Computed properties of MgCdSi2As2P2 (P-4)

MgCdSi2As2P2 was modelled from MgSiAs2 (I-42d) by replacing 50% of the Mg by Cd in an ordered pattern, then making a 2 + 2 superlattice of As and P (001) planes.

We optimised the atoms and lattice with plane-wave r2SCAN in our DFT code, keeping the symmetry. We then ran the hybrid HSE06@PBE (GPAW) on the result. For comparison we relaxed it with PBEsol (GPAW).

Computing times, on virtual CPUs of a shared Intel Xeon (Granite Rapids) server
Method | k-points | One run
r2SCAN (our DFT code) | 4×4×2 | not given
r2SCAN (GPAW) | 4×4×2 | 6.4 min on 8 CPUs
PBEsol (GPAW) | 4×4×2 | 2.1 min on 2 CPUs
GLLB-SC (GPAW) | 4×4×2 | 2.4 min on 2 CPUs
HSE06@PBE (GPAW) | 3×3×1 | 82 s on 2 CPUs
One run is the wall time to compute the 16-atom cell from scratch, at fixed geometry with those k-points, plus any analysis of its bands, orbitals and charges, which differs between methods.

The formation energy's elemental references include orthorhombic P.

The crystal is tetragonal (P-4). Its primitive cell in POSCAR format:
MgCdSi2As2P2
1.0
0 -5.8067 0
-5.8067 0 0
0 0 -10.5819
Cd Mg Si P As
2 2 4 4 4
Direct
0.5 0 0.7361
0 0.5 0.2639
0.5 0.5 0
0 0 0.5
0 0.5 0.7401
0.5 0 0.2599
0 0 0
0.5 0.5 0.5
0.7539 0.7034 0.6174
0.2966 0.7539 0.3826
0.7034 0.2461 0.3826
0.2461 0.2966 0.6174
0.2526 0.2135 0.1287
0.7865 0.2526 0.8713
0.2135 0.7474 0.8713
0.7474 0.7865 0.1287

Cd has 2 As at 2.64 and 2 P at 2.59 Å.

At 0 K, the machine-learned potential MACE-MPA-0 finds no imaginary vibration in a supercell of 64 atoms.

Band gap (eV): r2SCAN gives 1.66, HSE06@PBE gives 1.99, PBEsol gives 1.26
Formation energy (eV/atom): r2SCAN gives −0.359, PBEsol gives −0.249
Volume per atom (Å³): r2SCAN gives 22.30, PBEsol gives 22.14
Harmonic-mean electron mass (m_e): r2SCAN gives 0.468
Harmonic-mean hole mass (m_e): r2SCAN gives 0.30, PBEsol gives 0.27

In r2SCAN the gap is direct in this ordered cell; the valence edge is mainly As p and P p.